Relaxed structures: ScZnInO4

One point defect at a time was put into ScZnInO4: O vacancy (next to 1 Sc and 3 Zn); Zn-on-Sc antisite. The perfect cell has 28 atoms. Its lattice was held, and the atoms relaxed.

A neutral O vacancy (next to 1 Sc and 3 Zn) in ScZnInO4 (R3m), 28-atom cell, relaxed in PBEsol (VASP):
{"group": "R3m", "cell": {"a": 6.801, "c": 26.425}, "sites": [["In", "3a", 0, 0, 0.0023], ["In", "9b", 0.0029, 0.5015, 0.9989], ["O", "3a", 0, 0, 0.1206], ["O", "3a", 0, 0, 0.2948], ["O", "3a", 0, 0, 0.7054], ["O", "9b", 0.1674, 0.3349, 0.2014], ["O", "9b", 0.1681, 0.3363, 0.6291], ["O", "9b", 0.1685, 0.337, 0.0416], ["O", "9b", 0.1693, 0.3387, 0.4561], ["Sc", "3a", 0, 0, 0.7802], ["Sc", "9b", 0.1668, 0.3336, 0.1219], ["Zn", "3a", 0, 0, 0.2202], ["Zn", "9b", 0.179, 0.3581, 0.554]]}

A neutral Zn-on-Sc antisite in ScZnInO4 (R3m), 28-atom cell, spin-polarized, relaxed in PBEsol (VASP):
{"group": "R3m", "cell": {"a": 6.801, "c": 26.425}, "sites": [["In", "3a", 0, 0, 0.9998], ["In", "9b", 0.0004, 0.5002, 0.0005], ["O", "3a", 0, 0, 0.122], ["O", "3a", 0, 0, 0.2957], ["O", "3a", 0, 0, 0.7069], ["O", "3a", 0, 0, 0.8696], ["O", "9b", 0.0008, 0.5004, 0.707], ["O", "9b", 0.0008, 0.5004, 0.2946], ["O", "9b", 0.0013, 0.5006, 0.8687], ["O", "9b", 0.1684, 0.3369, 0.457], ["Sc", "9b", 0.1668, 0.3335, 0.1199], ["Zn", "3a", 0, 0, 0.2209], ["Zn", "3a", 0, 0, 0.7844], ["Zn", "9b", 0.1674, 0.3348, 0.5525]]}
